Relaxed structures: Ga7AlTeSe7

Hydrostatic pressure was applied to Ga7AlTeSe7. The atoms and the lattice relaxed at each pressure.

Ga7AlTeSe7 (P3m1), at 1 GPa, relaxed in HSE06+D3 (VASP):
{"group": "P3m1", "cell": {"a": 3.776, "c": 32.12}, "sites": [["Al", "1b", "1/3", "2/3", 0.2882], ["Ga", "1a", 0, 0, 0.041], ["Ga", "1a", 0, 0, 0.4594], ["Ga", "1a", 0, 0, 0.5353], ["Ga", "1a", 0, 0, 0.9651], ["Ga", "1b", "1/3", "2/3", 0.2108], ["Ga", "1c", "2/3", "1/3", 0.7183], ["Ga", "1c", "2/3", "1/3", 0.7939], ["Se", "1a", 0, 0, 0.1752], ["Se", "1a", 0, 0, 0.3227], ["Se", "1a", 0, 0, 0.8293], ["Se", "1b", "1/3", "2/3", 0.4239], ["Se", "1b", "1/3", "2/3", 0.5708], ["Se", "1c", "2/3", "1/3", 0.0764], ["Se", "1c", "2/3", "1/3", 0.9296], ["Te", "1a", 0, 0, 0.6751]]}

Ga7AlTeSe7 (P3m1), at 1 GPa, relaxed in rev-vdW-DF2 (VASP):
{"group": "P3m1", "cell": {"a": 3.805, "c": 31.725}, "sites": [["Al", "1b", "1/3", "2/3", 0.2886], ["Ga", "1a", 0, 0, 0.0416], ["Ga", "1a", 0, 0, 0.4589], ["Ga", "1a", 0, 0, 0.5358], ["Ga", "1a", 0, 0, 0.9646], ["Ga", "1b", "1/3", "2/3", 0.2103], ["Ga", "1c", "2/3", "1/3", 0.7178], ["Ga", "1c", "2/3", "1/3", 0.7944], ["Se", "1a", 0, 0, 0.1733], ["Se", "1a", 0, 0, 0.3244], ["Se", "1a", 0, 0, 0.8312], ["Se", "1b", "1/3", "2/3", 0.4221], ["Se", "1b", "1/3", "2/3", 0.5726], ["Se", "1c", "2/3", "1/3", 0.0783], ["Se", "1c", "2/3", "1/3", 0.9279], ["Te", "1a", 0, 0, 0.6734]]}

Ga7AlTeSe7 (P3m1), at 1 GPa, relaxed in r2SCAN+D3(BJ) (VASP):
{"group": "P3m1", "cell": {"a": 3.773, "c": 31.777}, "sites": [["Al", "1b", "1/3", "2/3", 0.2886], ["Ga", "1a", 0, 0, 0.0403], ["Ga", "1a", 0, 0, 0.4596], ["Ga", "1a", 0, 0, 0.5358], ["Ga", "1a", 0, 0, 0.9641], ["Ga", "1b", "1/3", "2/3", 0.2108], ["Ga", "1c", "2/3", "1/3", 0.7185], ["Ga", "1c", "2/3", "1/3", 0.7943], ["Se", "1a", 0, 0, 0.1746], ["Se", "1a", 0, 0, 0.3235], ["Se", "1a", 0, 0, 0.8302], ["Se", "1b", "1/3", "2/3", 0.4237], ["Se", "1b", "1/3", "2/3", 0.5717], ["Se", "1c", "2/3", "1/3", 0.0762], ["Se", "1c", "2/3", "1/3", 0.9282], ["Te", "1a", 0, 0, 0.675]]}

Ga7AlTeSe7 (P3m1), at 2 GPa, relaxed in HSE06+D3 (VASP):
{"group": "P3m1", "cell": {"a": 3.756, "c": 31.543}, "sites": [["Al", "1b", "1/3", "2/3", 0.2888], ["Ga", "1a", 0, 0, 0.0414], ["Ga", "1a", 0, 0, 0.4589], ["Ga", "1a", 0, 0, 0.5359], ["Ga", "1a", 0, 0, 0.9644], ["Ga", "1b", "1/3", "2/3", 0.2103], ["Ga", "1c", "2/3", "1/3", 0.7178], ["Ga", "1c", "2/3", "1/3", 0.7945], ["Se", "1a", 0, 0, 0.174], ["Se", "1a", 0, 0, 0.324], ["Se", "1a", 0, 0, 0.8306], ["Se", "1b", "1/3", "2/3", 0.4227], ["Se", "1b", "1/3", "2/3", 0.5721], ["Se", "1c", "2/3", "1/3", 0.0776], ["Se", "1c", "2/3", "1/3", 0.9282], ["Te", "1a", 0, 0, 0.6737]]}

Ga7AlTeSe7 (P3m1), at 2 GPa, relaxed in rev-vdW-DF2 (VASP):
{"group": "P3m1", "cell": {"a": 3.783, "c": 31.287}, "sites": [["Al", "1b", "1/3", "2/3", 0.2889], ["Ga", "1a", 0, 0, 0.0421], ["Ga", "1a", 0, 0, 0.4583], ["Ga", "1a", 0, 0, 0.5359], ["Ga", "1a", 0, 0, 0.9644], ["Ga", "1b", "1/3", "2/3", 0.2099], ["Ga", "1c", "2/3", "1/3", 0.7175], ["Ga", "1c", "2/3", "1/3", 0.7948], ["Se", "1a", 0, 0, 0.1723], ["Se", "1a", 0, 0, 0.3253], ["Se", "1a", 0, 0, 0.8322], ["Se", "1b", "1/3", "2/3", 0.4209], ["Se", "1b", "1/3", "2/3", 0.5734], ["Se", "1c", "2/3", "1/3", 0.0794], ["Se", "1c", "2/3", "1/3", 0.927], ["Te", "1a", 0, 0, 0.6724]]}

Ga7AlTeSe7 (P3m1), at 2 GPa, relaxed in r2SCAN+D3(BJ) (VASP):
{"group": "P3m1", "cell": {"a": 3.753, "c": 31.325}, "sites": [["Al", "1b", "1/3", "2/3", 0.2889], ["Ga", "1a", 0, 0, 0.0408], ["Ga", "1a", 0, 0, 0.4589], ["Ga", "1a", 0, 0, 0.5359], ["Ga", "1a", 0, 0, 0.9639], ["Ga", "1b", "1/3", "2/3", 0.2103], ["Ga", "1c", "2/3", "1/3", 0.7184], ["Ga", "1c", "2/3", "1/3", 0.795], ["Se", "1a", 0, 0, 0.1735], ["Se", "1a", 0, 0, 0.3243], ["Se", "1a", 0, 0, 0.8314], ["Se", "1b", "1/3", "2/3", 0.4224], ["Se", "1b", "1/3", "2/3", 0.5724], ["Se", "1c", "2/3", "1/3", 0.0773], ["Se", "1c", "2/3", "1/3", 0.9275], ["Te", "1a", 0, 0, 0.6741]]}

Ga7AlTeSe7 (P3m1), at 4 GPa, relaxed in HSE06+D3 (VASP):
{"group": "P3m1", "cell": {"a": 3.718, "c": 30.796}, "sites": [["Al", "1b", "1/3", "2/3", 0.2895], ["Ga", "1a", 0, 0, 0.0422], ["Ga", "1a", 0, 0, 0.4581], ["Ga", "1a", 0, 0, 0.5364], ["Ga", "1a", 0, 0, 0.964], ["Ga", "1b", "1/3", "2/3", 0.2098], ["Ga", "1c", "2/3", "1/3", 0.7171], ["Ga", "1c", "2/3", "1/3", 0.7951], ["Se", "1a", 0, 0, 0.1724], ["Se", "1a", 0, 0, 0.3257], ["Se", "1a", 0, 0, 0.8323], ["Se", "1b", "1/3", "2/3", 0.4208], ["Se", "1b", "1/3", "2/3", 0.5737], ["Se", "1c", "2/3", "1/3", 0.0794], ["Se", "1c", "2/3", "1/3", 0.9267], ["Te", "1a", 0, 0, 0.6718]]}

Ga7AlTeSe7 (P3m1), at 4 GPa, relaxed in rev-vdW-DF2 (VASP):
{"group": "P3m1", "cell": {"a": 3.741, "c": 30.684}, "sites": [["Al", "1b", "1/3", "2/3", 0.2893], ["Ga", "1a", 0, 0, 0.0426], ["Ga", "1a", 0, 0, 0.4578], ["Ga", "1a", 0, 0, 0.5363], ["Ga", "1a", 0, 0, 0.9641], ["Ga", "1b", "1/3", "2/3", 0.2094], ["Ga", "1c", "2/3", "1/3", 0.7171], ["Ga", "1c", "2/3", "1/3", 0.7953], ["Se", "1a", 0, 0, 0.1709], ["Se", "1a", 0, 0, 0.3266], ["Se", "1a", 0, 0, 0.8336], ["Se", "1b", "1/3", "2/3", 0.4195], ["Se", "1b", "1/3", "2/3", 0.5748], ["Se", "1c", "2/3", "1/3", 0.0809], ["Se", "1c", "2/3", "1/3", 0.9258], ["Te", "1a", 0, 0, 0.671]]}

Ga7AlTeSe7 (P3m1), at 4 GPa, relaxed in r2SCAN+D3(BJ) (VASP):
{"group": "P3m1", "cell": {"a": 3.718, "c": 30.69}, "sites": [["Al", "1b", "1/3", "2/3", 0.2892], ["Ga", "1a", 0, 0, 0.042], ["Ga", "1a", 0, 0, 0.4583], ["Ga", "1a", 0, 0, 0.5362], ["Ga", "1a", 0, 0, 0.9641], ["Ga", "1b", "1/3", "2/3", 0.2097], ["Ga", "1c", "2/3", "1/3", 0.7175], ["Ga", "1c", "2/3", "1/3", 0.7951], ["Se", "1a", 0, 0, 0.1721], ["Se", "1a", 0, 0, 0.3256], ["Se", "1a", 0, 0, 0.8324], ["Se", "1b", "1/3", "2/3", 0.4209], ["Se", "1b", "1/3", "2/3", 0.5736], ["Se", "1c", "2/3", "1/3", 0.0794], ["Se", "1c", "2/3", "1/3", 0.9267], ["Te", "1a", 0, 0, 0.6722]]}
